Relaxed structures: Cd4Hg2Se5Te

One point defect at a time was put into Cd4Hg2Se5Te: Te vacancy; Hg vacancy (site 1 of 2); H interstitial. The perfect cell has 48 atoms. Its lattice was held, and the atoms relaxed.

A neutral Te vacancy in Cd4Hg2Se5Te (P3m1), 48-atom cell, relaxed in r2SCAN:
{"group": "P3m1", "cell": {"a": 8.798, "c": 21.574}, "sites": [["Cd", "1a", 0, 0, 0.0018], ["Cd", "1a", 0, 0, 0.6644], ["Cd", "1c", "2/3", "1/3", 0.4907], ["Cd", "1c", "2/3", "1/3", 0.8703], ["Cd", "3d", 0.0052, 0.5026, 0.0027], ["Cd", "3d", 0.1627, 0.3255, 0.8317], ["Cd", "3d", 0.1671, 0.3342, 0.5018], ["Cd", "3d", 0.5425, 0.0849, 0.6615], ["Hg", "1a", 0, 0, 0.3364], ["Hg", "1c", "2/3", "1/3", 0.1664], ["Hg", "3d", 0.0047, 0.5024, 0.3327], ["Hg", "3d", 0.1656, 0.3311, 0.1676], ["Se", "1a", 0, 0, 0.21], ["Se", "1a", 0, 0, 0.5383], ["Se", "1a", 0, 0, 0.8778], ["Se", "1c", "2/3", "1/3", 0.0387], ["Se", "1c", "2/3", "1/3", 0.3681], ["Se", "3d", 0.0002, 0.5001, 0.207], ["Se", "3d", 0.0082, 0.5041, 0.8774], ["Se", "3d", 0.1659, 0.3318, 0.0419], ["Se", "3d", 0.1674, 0.3347, 0.3759], ["Se", "3d", 0.504, 0.008, 0.5377], ["Te", "3d", 0.175, 0.3501, 0.7021]]}

A neutral Te vacancy in Cd4Hg2Se5Te (P3m1), 48-atom cell, relaxed in PBEsol:
{"group": "P3m1", "cell": {"a": 8.718, "c": 21.409}, "sites": [["Cd", "1a", 0, 0, 0.0015], ["Cd", "1a", 0, 0, 0.6656], ["Cd", "1c", "2/3", "1/3", 0.4907], ["Cd", "1c", "2/3", "1/3", 0.8702], ["Cd", "3d", 0.005, 0.5025, 0.0023], ["Cd", "3d", 0.1627, 0.3254, 0.8312], ["Cd", "3d", 0.1667, 0.3335, 0.5019], ["Cd", "3d", 0.5429, 0.0859, 0.6614], ["Hg", "1a", 0, 0, 0.3362], ["Hg", "1c", "2/3", "1/3", 0.1663], ["Hg", "3d", 0.0048, 0.5024, 0.3329], ["Hg", "3d", 0.1657, 0.3314, 0.1675], ["Se", "1a", 0, 0, 0.2101], ["Se", "1a", 0, 0, 0.5394], ["Se", "1a", 0, 0, 0.8774], ["Se", "1c", "2/3", "1/3", 0.039], ["Se", "1c", "2/3", "1/3", 0.3682], ["Se", "3d", 0.0002, 0.5001, 0.2074], ["Se", "3d", 0.0092, 0.5046, 0.8772], ["Se", "3d", 0.1659, 0.3318, 0.042], ["Se", "3d", 0.1673, 0.3345, 0.3762], ["Se", "3d", 0.504, 0.008, 0.5378], ["Te", "3d", 0.176, 0.3521, 0.7016]]}

A neutral Hg vacancy (site 1 of 2) in Cd4Hg2Se5Te (P3m1), 48-atom cell, relaxed in r2SCAN:
{"group": "P3m1", "cell": {"a": 8.798, "c": 21.574}, "sites": [["Cd", "1a", 0, 0, 0.0054], ["Cd", "1a", 0, 0, 0.6544], ["Cd", "1c", "2/3", "1/3", 0.4887], ["Cd", "1c", "2/3", "1/3", 0.8432], ["Cd", "3d", 0.1663, 0.3326, 0.4888], ["Cd", "3d", 0.1673, 0.3346, 0.8432], ["Cd", "3d", 0.5002, 0.0004, 0.6532], ["Cd", "3d", 0.5017, 0.0034, 0.0078], ["Hg", "1c", "2/3", "1/3", 0.1781], ["Hg", "3d", 0.0221, 0.5111, 0.3374], ["Hg", "3d", 0.1562, 0.3124, 0.1701], ["Se", "1a", 0, 0, 0.2218], ["Se", "1a", 0, 0, 0.533], ["Se", "1a", 0, 0, 0.8804], ["Se", "1c", "2/3", "1/3", 0.0479], ["Se", "1c", "2/3", "1/3", 0.3663], ["Se", "3d", 0, 0.5, 0.5315], ["Se", "3d", 0.0055, 0.5028, 0.209], ["Se", "3d", 0.1561, 0.3123, 0.3671], ["Se", "3d", 0.1663, 0.3326, 0.0443], ["Se", "3d", 0.5002, 0.0004, 0.8822], ["Te", "1c", "2/3", "1/3", 0.7094], ["Te", "3d", 0.1672, 0.3343, 0.7095]]}

A neutral Hg vacancy (site 1 of 2) in Cd4Hg2Se5Te (P3m1), 48-atom cell, relaxed in PBEsol:
{"group": "P3m1", "cell": {"a": 8.718, "c": 21.409}, "sites": [["Cd", "1a", 0, 0, 0.0053], ["Cd", "1a", 0, 0, 0.6543], ["Cd", "1c", "2/3", "1/3", 0.4889], ["Cd", "1c", "2/3", "1/3", 0.8426], ["Cd", "3d", 0.1662, 0.3324, 0.4883], ["Cd", "3d", 0.1673, 0.3346, 0.8427], ["Cd", "3d", 0.5001, 0.0002, 0.6529], ["Cd", "3d", 0.5012, 0.0024, 0.0077], ["Hg", "1c", "2/3", "1/3", 0.1767], ["Hg", "3d", 0.0215, 0.5107, 0.3378], ["Hg", "3d", 0.1567, 0.3133, 0.171], ["Se", "1a", 0, 0, 0.2232], ["Se", "1a", 0, 0, 0.5329], ["Se", "1a", 0, 0, 0.8804], ["Se", "1c", "2/3", "1/3", 0.0479], ["Se", "1c", "2/3", "1/3", 0.3663], ["Se", "3d", 0.0005, 0.5002, 0.5312], ["Se", "3d", 0.0051, 0.5025, 0.2097], ["Se", "3d", 0.1547, 0.3094, 0.3665], ["Se", "3d", 0.1662, 0.3324, 0.045], ["Se", "3d", 0.5002, 0.0004, 0.8822], ["Te", "1c", "2/3", "1/3", 0.7092], ["Te", "3d", 0.1672, 0.3344, 0.7094]]}

A neutral H interstitial in Cd4Hg2Se5Te (P3m1), 48-atom cell, relaxed in r2SCAN:
49
Lattice="4.3992 -7.6196 0 -8.7983 0 0 0 0 -21.5742" pbc="T T T"
H 2.194 -6.355 -20.113
Se -2.202 -6.325 -18.977
Se -4.377 -2.556 -18.977
Se -0.026 -2.556 -18.978
Se 2.196 -6.353 -18.643
Cd -6.601 -3.657 -18.065
Cd -8.666 -0.08 -18.064
Cd -4.537 -0.081 -18.06
Cd -2.202 -3.813 -18.038
Te -6.601 -3.801 -15.252
Te -8.792 -0.007 -15.251
Te -2.202 -3.811 -15.225
Te -4.412 -0.007 -15.249
Cd -2.203 -6.354 -14.094
Cd 2.197 -6.351 -14.135
Cd -4.405 -2.541 -14.094
Cd 0.001 -2.54 -14.095
Se -2.201 -6.361 -11.466
Se 2.198 -6.35 -11.504
Se -4.411 -2.535 -11.466
Se 0.008 -2.535 -11.467
Cd -2.201 -3.81 -10.668
Cd 0.013 -7.612 -10.625
Cd 4.384 -7.612 -10.624
Cd 2.198 -3.826 -10.624
Se 0.031 -7.602 -7.969
Se 4.371 -7.603 -7.968
Se -2.2 -3.81 -8.022
Se 2.199 -3.841 -7.968
Hg -2.198 -6.354 -7.225
Hg -4.402 -2.536 -7.224
Hg 0 -2.538 -7.222
Hg 2.202 -6.347 -7.008
Se -2.196 -6.297 -4.502
Se -4.349 -2.563 -4.502
Se -0.04 -2.563 -4.501
Se 2.202 -6.347 -4.255
Hg -6.593 -3.677 -3.718
Hg -8.684 -0.062 -3.716
Hg -4.51 -0.063 -3.714
Hg -2.195 -3.809 -3.551
Cd 2.203 -6.346 -1.201
Se -2.197 -3.808 -0.866
Se -6.596 -3.746 -0.924
Se -8.744 -0.028 -0.923
Se -4.447 -0.027 -0.921
Cd -2.197 -6.332 -0.086
Cd -4.383 -2.545 -0.086
Cd -0.011 -2.546 -0.087

A neutral H interstitial in Cd4Hg2Se5Te (P3m1), 48-atom cell, relaxed in PBEsol:
49
Lattice="4.3589 -7.5498 0 -8.7177 0 0 0 0 -21.4089" pbc="T T T"
H 2.165 -6.299 -19.978
Se -2.183 -6.264 -18.832
Se -4.336 -2.535 -18.832
Se -0.03 -2.535 -18.833
Se 2.173 -6.296 -18.488
Cd -2.183 -3.778 -17.888
Cd -6.542 -3.628 -17.924
Cd -8.593 -0.078 -17.924
Cd -4.495 -0.079 -17.918
Te -6.543 -3.764 -15.136
Te -2.183 -3.777 -15.103
Te -4.377 -0.01 -15.132
Te 0.005 -0.008 -15.137
Cd -2.187 -6.298 -13.984
Cd 2.173 -6.293 -14.036
Cd -4.367 -2.519 -13.984
Cd -0.001 -2.515 -13.984
Se -2.182 -6.303 -11.378
Se 2.177 -6.292 -11.425
Se -4.37 -2.513 -11.378
Se 0.007 -2.512 -11.378
Cd -2.181 -3.776 -10.584
Cd 0.012 -7.542 -10.549
Cd 4.341 -7.542 -10.547
Cd 2.177 -3.793 -10.547
Se -2.179 -3.775 -7.955
Se 0.031 -7.533 -7.912
Se 4.333 -7.533 -7.91
Se 2.181 -3.805 -7.91
Hg -2.176 -6.296 -7.165
Hg -4.361 -2.513 -7.166
Hg 0.003 -2.514 -7.166
Hg 2.182 -6.289 -6.97
Se -2.172 -6.251 -4.471
Se -4.318 -2.531 -4.471
Se -0.022 -2.53 -4.473
Se 2.185 -6.289 -4.257
Hg -6.529 -3.665 -3.665
Hg -4.447 -0.051 -3.658
Hg -8.618 -0.048 -3.664
Hg -2.169 -3.77 -3.57
Cd 2.187 -6.287 -1.121
Se -2.177 -3.774 -0.895
Se -6.534 -3.703 -0.92
Se -8.654 -0.033 -0.918
Se -4.41 -0.03 -0.914
Cd -2.175 -6.261 -0.08
Cd -4.33 -2.529 -0.08
Cd -0.023 -2.53 -0.081
